Relaxed structures: KNaBeF4

In KNaBeF4, every K atom was replaced by Rb, Ag or Cs. Each began in the structure of KNaBeF4, and the atoms and the lattice relaxed within its symmetry.

KNaBeF4 (P63), unstable to distortion according to a learned potential, relaxed in PBEsol (GPAW):
{"group": "P6_3", "cell": {"a": 5.337, "c": 8.719}, "sites": [["Be", "2b", "1/3", "2/3", 0.2002], ["F", "2b", "1/3", "2/3", 0.0212], ["F", "6c", 0.0934, 0.3608, 0.2562], ["K", "2a", 0, 0, 0.4992], ["Na", "2b", "1/3", "2/3", 0.7768]]}

RbNaBeF4 (P63), relaxed in PBEsol (GPAW):
{"group": "P6_3", "cell": {"a": 5.418, "c": 9.055}, "sites": [["Be", "2b", "1/3", "2/3", 0.1976], ["F", "2b", "1/3", "2/3", 0.0242], ["F", "6c", 0.0864, 0.371, 0.2524], ["Na", "2b", "1/3", "2/3", 0.7864], ["Rb", "2a", 0, 0, 0.0006]]}

AgNaBeF4 (P63), unstable to distortion according to a learned potential, relaxed in PBEsol (GPAW):
{"group": "P6_3", "cell": {"a": 5.245, "c": 7.839}, "sites": [["Ag", "2a", 0, 0, 0.0094], ["Be", "2b", "1/3", "2/3", 0.2054], ["F", "2b", "1/3", "2/3", 0.0102], ["F", "6c", 0.1076, 0.3465, 0.2664], ["Na", "2b", "1/3", "2/3", 0.742]]}

CsNaBeF4 (P63), relaxed in PBEsol (GPAW):
{"group": "P6_3", "cell": {"a": 5.553, "c": 9.378}, "sites": [["Be", "2b", "1/3", "2/3", 0.1955], ["Cs", "2a", 0, 0, 0.0012], ["F", "2b", "1/3", "2/3", 0.0272], ["F", "6c", 0.0782, 0.3875, 0.2491], ["Na", "2b", "1/3", "2/3", 0.7948]]}

RbNaBeF4 (P63), held on the lattice of KNaBeF4, relaxed in r2SCAN (VASP):
{"group": "P6_3", "cell": {"a": 5.286, "c": 8.689}, "sites": [["Be", "2b", "1/3", "2/3", 0.1988], ["F", "2b", "1/3", "2/3", 0.0211], ["F", "6c", 0.0881, 0.3674, 0.2553], ["Na", "2b", "1/3", "2/3", 0.7786], ["Rb", "2a", 0, 0, 0.0017]]}

RbNaBeF4 (P63), held on the lattice of KNaBeF4, relaxed in PBEsol (GPAW):
{"group": "P6_3", "cell": {"a": 5.337, "c": 8.719}, "sites": [["Be", "2b", "1/3", "2/3", 0.1993], ["F", "2b", "1/3", "2/3", 0.0206], ["F", "6c", 0.0889, 0.3656, 0.2558], ["Na", "2b", "1/3", "2/3", 0.7769], ["Rb", "2a", 0, 0, 0.0018]]}
